BeMn3S4 (Cm)

BeMn3S4 was built from MgCd3Te4 (P3m1; itself made from CdTe by substitution) by replacing Mg by Be, then replacing Cd by Mn, then replacing Te by S.

PBEsol: plane-wave DFT (our DFT code), gave the structure
HSE06: hybrid DFT (our DFT code), relaxed for itself
r2SCAN: meta-GGA DFT (our DFT code), relaxed for itself

Computing times, on virtual CPUs of a shared AMD EPYC server
Method | k-points | One run
PBEsol (our DFT code) | 7×4×7 | 3 min on 2 CPUs
r2SCAN (our DFT code) | 7×4×7 | 2.6 min on 2 CPUs
TASK (GPAW) | 7×4×7 | not given
HSEsol (our DFT code) | 4×3×4 | 2.4 min on 6 CPUs
HSE06 (our DFT code) | 4×3×4 | 2.1 min on 6 CPUs
PBEsol+DMFT (w2dynamics) | 10×10×4 | not given
One run is the wall time to compute the 16-atom cell from scratch, at fixed geometry with those k-points, plus any analysis of its bands, orbitals and charges, which differs between methods. Semilocal runs correct the energies, forces and stresses of HSEsol (our DFT code) and HSE06 (our DFT code) for a coarse k-mesh, and a single run's time leaves them out. DMFT's k-points and times are for primitive cells, which can have fewer atoms, and one run covers its bands and all the iterations of its loop.

The formation energy's elemental references include antiferromagnetic fcc Mn and the S8 molecule. The HSE06 k-mesh is coarse, which can put its gap about 0.05 eV off. Bulk BeMn3S4 was computed with one antiparallel order, which can lower its symmetry. At its relaxed geometry under PBEsol, the parallel order ends about 450 meV per magnetic atom higher, and no other order was tried.

data_BeMn3S4
_symmetry_space_group_name_H-M 'Cm'
_symmetry_Int_Tables_number 8
_cell_length_a 6.126
_cell_length_b 3.656
_cell_length_c 12.668
_cell_angle_alpha 90
_cell_angle_beta 90.19
_cell_angle_gamma 90
loop_
_atom_site_label
_atom_site_fract_x
_atom_site_fract_y
_atom_site_fract_z
Be1 0.6629 0 0.9988
Mn1 0.3362 0 0.7541
Mn2 0.6645 0 0.4955
Mn3 0.3373 0 0.2354
S1 0.6684 0 0.8324
S2 0.3284 0 0.5717
S3 0.6745 0 0.3133
S4 0.3277 0 0.0489

Band gap (eV): PBEsol gives 0.88, HSE06 gives 3.65, r2SCAN gives 2.19
Formation energy (eV/atom): PBEsol gives −0.647, HSE06 gives −1.128
Volume per atom (Å³): PBEsol gives 17.73, HSE06 gives 20.09, r2SCAN gives 19.48
Bulk modulus (GPa): PBEsol gives 60

In PBEsol the gap is indirect; the valence edge is mainly Mn d and S p; the conduction edge is mainly Mn d. Dynamical mean-field theory (PBEsol+DMFT in w2dynamics; U = 6 eV and J = 0.76 eV on Mn d; a static U of 3 eV on S p) describes the paramagnet at 600 K. Such results depend on U and J, and a gap is typically 0.6 eV off. The paramagnet is an insulator, whose states are 41% Mn d just below the gap and 74% just above. It has a gap of about 2.3 eV and unscreened d moments of up to 4.7 μB.

At 0 K, PBEsol finds no imaginary vibration at the zone centre. The machine-learned potential SevenNet-0+D3(BJ) relaxes the crystal into a higher symmetry, or very nearly so.